Relaxed structures: KNa2Cl3

In KNa2Cl3, every K atom was replaced by Ag or Cs. Each began in the structure of KNa2Cl3, and the atoms and the lattice relaxed within its symmetry.

KNa2Cl3 (P-3m1), relaxed in PBEsol (VASP):
{"group": "P-3m1", "cell": {"a": 4.096, "c": 10.134}, "sites": [["Cl", "1b", 0, 0, 0.5], ["Cl", "2d", "1/3", "2/3", 0.8088], ["K", "1a", 0, 0, 0], ["Na", "2d", "1/3", "2/3", 0.3454]]}

KNa2Cl3 (P-3m1), relaxed in LDA (Quantum ESPRESSO):
{"group": "P-3m1", "cell": {"a": 3.991, "c": 9.89}, "sites": [["Cl", "1b", 0, 0, 0.5], ["Cl", "2d", "1/3", "2/3", 0.8081], ["K", "1a", 0, 0, 0], ["Na", "2d", "1/3", "2/3", 0.3455]]}

KNa2Cl3 (P-3m1), relaxed in r2SCAN (GPAW):
{"group": "P-3m1", "cell": {"a": 4.098, "c": 10.177}, "sites": [["Cl", "1b", 0, 0, 0.5], ["Cl", "2d", "1/3", "2/3", 0.8079], ["K", "1a", 0, 0, 0], ["Na", "2d", "1/3", "2/3", 0.3457]]}

KNa2Cl3 (P-3m1), relaxed in HSE06 (VASP):
{"group": "P-3m1", "cell": {"a": 4.141, "c": 10.259}, "sites": [["Cl", "1b", 0, 0, 0.5], ["Cl", "2d", "1/3", "2/3", 0.8082], ["K", "1a", 0, 0, 0], ["Na", "2d", "1/3", "2/3", 0.3457]]}

KNa2Cl3 (P-3m1), relaxed in PBEsol0 (VASP):
{"group": "P-3m1", "cell": {"a": 4.084, "c": 10.125}, "sites": [["Cl", "1b", 0, 0, 0.5], ["Cl", "2d", "1/3", "2/3", 0.8083], ["K", "1a", 0, 0, 0], ["Na", "2d", "1/3", "2/3", 0.3456]]}

AgNa2Cl3 (P-3m1), relaxed in LDA (Quantum ESPRESSO):
{"group": "P-3m1", "cell": {"a": 3.878, "c": 9.205}, "sites": [["Ag", "1a", 0, 0, 0], ["Cl", "1b", 0, 0, 0.5], ["Cl", "2d", "1/3", "2/3", 0.8401], ["Na", "2d", "1/3", "2/3", 0.3295]]}

AgNa2Cl3 (P-3m1), relaxed in r2SCAN (GPAW):
{"group": "P-3m1", "cell": {"a": 3.967, "c": 9.59}, "sites": [["Ag", "1a", 0, 0, 0], ["Cl", "1b", 0, 0, 0.5], ["Cl", "2d", "1/3", "2/3", 0.8352], ["Na", "2d", "1/3", "2/3", 0.3315]]}

AgNa2Cl3 (P-3m1), relaxed in HSE06 (VASP):
{"group": "P-3m1", "cell": {"a": 4.0, "c": 9.675}, "sites": [["Ag", "1a", 0, 0, 0], ["Cl", "1b", 0, 0, 0.5], ["Cl", "2d", "1/3", "2/3", 0.8356], ["Na", "2d", "1/3", "2/3", 0.3316]]}

AgNa2Cl3 (P-3m1), relaxed in PBEsol0 (VASP):
{"group": "P-3m1", "cell": {"a": 3.94, "c": 9.497}, "sites": [["Ag", "1a", 0, 0, 0], ["Cl", "1b", 0, 0, 0.5], ["Cl", "2d", "1/3", "2/3", 0.8384], ["Na", "2d", "1/3", "2/3", 0.3303]]}

CsNa2Cl3 (P-3m1), relaxed in LDA (Quantum ESPRESSO):
{"group": "P-3m1", "cell": {"a": 4.078, "c": 10.507}, "sites": [["Cl", "1b", 0, 0, 0.5], ["Cl", "2d", "1/3", "2/3", 0.7831], ["Cs", "1a", 0, 0, 0], ["Na", "2d", "1/3", "2/3", 0.3579]]}

CsNa2Cl3 (P-3m1), relaxed in r2SCAN (GPAW):
{"group": "P-3m1", "cell": {"a": 4.201, "c": 10.851}, "sites": [["Cl", "1b", 0, 0, 0.5], ["Cl", "2d", "1/3", "2/3", 0.7827], ["Cs", "1a", 0, 0, 0], ["Na", "2d", "1/3", "2/3", 0.3581]]}

CsNa2Cl3 (P-3m1), relaxed in HSE06 (VASP):
{"group": "P-3m1", "cell": {"a": 4.257, "c": 10.848}, "sites": [["Cl", "1b", 0, 0, 0.5], ["Cl", "2d", "1/3", "2/3", 0.7851], ["Cs", "1a", 0, 0, 0], ["Na", "2d", "1/3", "2/3", 0.357]]}

CsNa2Cl3 (P-3m1), relaxed in PBEsol0 (VASP):
{"group": "P-3m1", "cell": {"a": 4.183, "c": 10.705}, "sites": [["Cl", "1b", 0, 0, 0.5], ["Cl", "2d", "1/3", "2/3", 0.785], ["Cs", "1a", 0, 0, 0], ["Na", "2d", "1/3", "2/3", 0.357]]}

AgNa2Cl3 (P-3m1), held on the lattice of KNa2Cl3, relaxed in PBEsol (VASP):
{"group": "P-3m1", "cell": {"a": 4.096, "c": 10.134}, "sites": [["Ag", "1a", 0, 0, 0], ["Cl", "1b", 0, 0, 0.5], ["Cl", "2d", "1/3", "2/3", 0.848], ["Na", "2d", "1/3", "2/3", 0.3259]]}

AgNa2Cl3 (P-3m1), held on the lattice of KNa2Cl3, relaxed in LDA (Quantum ESPRESSO):
{"group": "P-3m1", "cell": {"a": 3.991, "c": 9.89}, "sites": [["Ag", "1a", 0, 0, 0], ["Cl", "1b", 0, 0, 0.5], ["Cl", "2d", "1/3", "2/3", 0.8471], ["Na", "2d", "1/3", "2/3", 0.3265]]}

AgNa2Cl3 (P-3m1), held on the lattice of KNa2Cl3, relaxed in r2SCAN (GPAW):
{"group": "P-3m1", "cell": {"a": 4.098, "c": 10.177}, "sites": [["Ag", "1a", 0, 0, 0], ["Cl", "1b", 0, 0, 0.5], ["Cl", "2d", "1/3", "2/3", 0.8399], ["Na", "2d", "1/3", "2/3", 0.3295]]}

AgNa2Cl3 (P-3m1), held on the lattice of KNa2Cl3, relaxed in HSE06 (VASP):
{"group": "P-3m1", "cell": {"a": 4.142, "c": 10.26}, "sites": [["Ag", "1a", 0, 0, 0], ["Cl", "1b", 0, 0, 0.5], ["Cl", "2d", "1/3", "2/3", 0.8396], ["Na", "2d", "1/3", "2/3", 0.3296]]}

AgNa2Cl3 (P-3m1), held on the lattice of KNa2Cl3, relaxed in PBEsol0 (VASP):
{"group": "P-3m1", "cell": {"a": 4.084, "c": 10.125}, "sites": [["Ag", "1a", 0, 0, 0], ["Cl", "1b", 0, 0, 0.5], ["Cl", "2d", "1/3", "2/3", 0.8442], ["Na", "2d", "1/3", "2/3", 0.3276]]}
